Computed properties of Ti4AlSi4Ge3 (C2)

Ti4AlSi4Ge3 was modelled from TiSi2 (Fddd) by replacing 50% of the Si by Ge in an ordered pattern, then replacing 25% of the Ge by Al in an ordered pattern.

Method
We optimised the atoms and lattice with plane-wave r2SCAN in VASP, keeping the symmetry. For comparison we relaxed it with PBEsol (VASP) and the machine-learned potential PET-OMat-S.

Computing times, on virtual CPUs of a shared server
Method | k-points | One run
r2SCAN (VASP) | 7×6×6 | not given
r2SCAN (GPAW) | 7×6×6 | 4.6 min on 8 CPUs
PBEsol (VASP) | 7×6×6 | not given
SCAN (GPAW) | 7×6×6 | 4.9 min on 8 CPUs
PET-OMat-S | n/a | under 1 s on 1 CPU
One run is the wall time to compute the 12-atom cell from scratch, at fixed geometry with those k-points, plus any analysis of its bands, orbitals and charges, which differs between methods.

The density of states is a broadened average over interpolated bands, and can be 20% or more from the value at the Fermi level itself.

Structure
The crystal is monoclinic (C2). Its primitive cell in POSCAR format:
Ti4AlSi4Ge3
1.0
-4.9065 0 -0.0125
-0.011 -4.2112 -4.3495
0.011 -4.2112 4.3495
Al Ge Si Ti
1 3 4 4
Direct
0.5 0.6667 0.6667
0 0.162 0.162
0.7482 0.6681 0.1643
0.2518 0.1643 0.6681
0.5 0.3394 0.3394
0 0.8205 0.8205
0.7449 0.3374 0.834
0.2551 0.834 0.3374
0.5 0.0072 0.0072
0 0.4957 0.4957
0.2467 0.4972 0.0077
0.7533 0.0077 0.4972

Stability
At 0 K, PET-OMat-S finds no imaginary vibration in a supercell of 24 atoms. Its r2SCAN energy of mixing from TiSiGe and TiAlSi in the Fdd2 structure is −11 meV/atom.

Properties
Property | Method and value
Formation energy (eV/atom) | r2SCAN gives −0.430, PBEsol gives −0.547, PET-OMat-S gives −0.454
Volume per atom (Å³) | r2SCAN gives 14.98, PBEsol gives 14.73, PET-OMat-S gives 15.17
Bulk modulus (GPa) | PET-OMat-S gives 120
Density of states within 0.4 eV of E_F (states/eV per atom) | r2SCAN gives 0.41, PBEsol gives 0.44

It has no band gap in r2SCAN, and the states at the Fermi level are mainly Ti d.